Relaxed structures: In5Ga3Se8

In In5Ga3Se8, every Se atom was replaced by S or Te. Each began in the structure of In5Ga3Se8, and the atoms and the lattice relaxed within its symmetry.

In5Ga3S8 (P3m1), relaxed in r2SCAN+D3(BJ) (VASP):
{"group": "P3m1", "cell": {"a": 3.754, "c": 32.136}, "sites": [["Ga", "1b", "1/3", "2/3", 0.0892], ["Ga", "1b", "1/3", "2/3", 0.1652], ["Ga", "1c", "2/3", "1/3", 0.4128], ["In", "1b", "1/3", "2/3", 0.5786], ["In", "1b", "1/3", "2/3", 0.6653], ["In", "1c", "2/3", "1/3", 0.3313], ["In", "1c", "2/3", "1/3", 0.8374], ["In", "1c", "2/3", "1/3", 0.924], ["S", "1b", "1/3", "2/3", 0.2929], ["S", "1b", "1/3", "2/3", 0.4437], ["S", "1b", "1/3", "2/3", 0.7989], ["S", "1b", "1/3", "2/3", 0.9624], ["S", "1c", "2/3", "1/3", 0.0586], ["S", "1c", "2/3", "1/3", 0.1958], ["S", "1c", "2/3", "1/3", 0.5402], ["S", "1c", "2/3", "1/3", 0.7036]]}

In5Ga3S8 (P3m1), relaxed in rev-vdW-DF2 (VASP):
{"group": "P3m1", "cell": {"a": 3.778, "c": 32.127}, "sites": [["Ga", "1b", "1/3", "2/3", 0.0893], ["Ga", "1b", "1/3", "2/3", 0.1658], ["Ga", "1c", "2/3", "1/3", 0.4129], ["In", "1b", "1/3", "2/3", 0.5784], ["In", "1b", "1/3", "2/3", 0.6655], ["In", "1c", "2/3", "1/3", 0.3309], ["In", "1c", "2/3", "1/3", 0.837], ["In", "1c", "2/3", "1/3", 0.9241], ["S", "1b", "1/3", "2/3", 0.2919], ["S", "1b", "1/3", "2/3", 0.4446], ["S", "1b", "1/3", "2/3", 0.7978], ["S", "1b", "1/3", "2/3", 0.9631], ["S", "1c", "2/3", "1/3", 0.0578], ["S", "1c", "2/3", "1/3", 0.1972], ["S", "1c", "2/3", "1/3", 0.5392], ["S", "1c", "2/3", "1/3", 0.7045]]}

In5Ga3Te8 (P3m1), relaxed in r2SCAN+D3(BJ) (VASP):
{"group": "P3m1", "cell": {"a": 4.217, "c": 35.215}, "sites": [["Ga", "1b", "1/3", "2/3", 0.0925], ["Ga", "1b", "1/3", "2/3", 0.1616], ["Ga", "1c", "2/3", "1/3", 0.4093], ["In", "1b", "1/3", "2/3", 0.5828], ["In", "1b", "1/3", "2/3", 0.6616], ["In", "1c", "2/3", "1/3", 0.3352], ["In", "1c", "2/3", "1/3", 0.8407], ["In", "1c", "2/3", "1/3", 0.9194], ["Te", "1b", "1/3", "2/3", 0.2947], ["Te", "1b", "1/3", "2/3", 0.4435], ["Te", "1b", "1/3", "2/3", 0.8], ["Te", "1b", "1/3", "2/3", 0.9601], ["Te", "1c", "2/3", "1/3", 0.0587], ["Te", "1c", "2/3", "1/3", 0.1954], ["Te", "1c", "2/3", "1/3", 0.5422], ["Te", "1c", "2/3", "1/3", 0.7023]]}

In5Ga3Te8 (P3m1), relaxed in rev-vdW-DF2 (VASP):
{"group": "P3m1", "cell": {"a": 4.249, "c": 34.96}, "sites": [["Ga", "1b", "1/3", "2/3", 0.0921], ["Ga", "1b", "1/3", "2/3", 0.1625], ["Ga", "1c", "2/3", "1/3", 0.4098], ["In", "1b", "1/3", "2/3", 0.5822], ["In", "1b", "1/3", "2/3", 0.6622], ["In", "1c", "2/3", "1/3", 0.3345], ["In", "1c", "2/3", "1/3", 0.84], ["In", "1c", "2/3", "1/3", 0.92], ["Te", "1b", "1/3", "2/3", 0.293], ["Te", "1b", "1/3", "2/3", 0.4449], ["Te", "1b", "1/3", "2/3", 0.7984], ["Te", "1b", "1/3", "2/3", 0.9616], ["Te", "1c", "2/3", "1/3", 0.0573], ["Te", "1c", "2/3", "1/3", 0.1972], ["Te", "1c", "2/3", "1/3", 0.5406], ["Te", "1c", "2/3", "1/3", 0.7038]]}

In5Ga3Te8 (P3m1), held on the lattice of In5Ga3Se8, relaxed in r2SCAN+D3(BJ) (VASP):
{"group": "P3m1", "cell": {"a": 3.916, "c": 33.344}, "sites": [["Ga", "1b", "1/3", "2/3", 0.0923], ["Ga", "1b", "1/3", "2/3", 0.1628], ["Ga", "1c", "2/3", "1/3", 0.4099], ["In", "1b", "1/3", "2/3", 0.5817], ["In", "1b", "1/3", "2/3", 0.6619], ["In", "1c", "2/3", "1/3", 0.3344], ["In", "1c", "2/3", "1/3", 0.8404], ["In", "1c", "2/3", "1/3", 0.9206], ["Te", "1b", "1/3", "2/3", 0.2881], ["Te", "1b", "1/3", "2/3", 0.4484], ["Te", "1b", "1/3", "2/3", 0.7939], ["Te", "1b", "1/3", "2/3", 0.9669], ["Te", "1c", "2/3", "1/3", 0.054], ["Te", "1c", "2/3", "1/3", 0.2011], ["Te", "1c", "2/3", "1/3", 0.5353], ["Te", "1c", "2/3", "1/3", 0.7083]]}

In5Ga3Te8 (P3m1), held on the lattice of In5Ga3Se8, relaxed in rev-vdW-DF2 (VASP):
{"group": "P3m1", "cell": {"a": 3.949, "c": 33.272}, "sites": [["Ga", "1b", "1/3", "2/3", 0.0918], ["Ga", "1b", "1/3", "2/3", 0.1633], ["Ga", "1c", "2/3", "1/3", 0.4104], ["In", "1b", "1/3", "2/3", 0.5813], ["In", "1b", "1/3", "2/3", 0.6624], ["In", "1c", "2/3", "1/3", 0.334], ["In", "1c", "2/3", "1/3", 0.8399], ["In", "1c", "2/3", "1/3", 0.921], ["Te", "1b", "1/3", "2/3", 0.2868], ["Te", "1b", "1/3", "2/3", 0.4496], ["Te", "1b", "1/3", "2/3", 0.7927], ["Te", "1b", "1/3", "2/3", 0.9682], ["Te", "1c", "2/3", "1/3", 0.0527], ["Te", "1c", "2/3", "1/3", 0.2023], ["Te", "1c", "2/3", "1/3", 0.5341], ["Te", "1c", "2/3", "1/3", 0.7096]]}
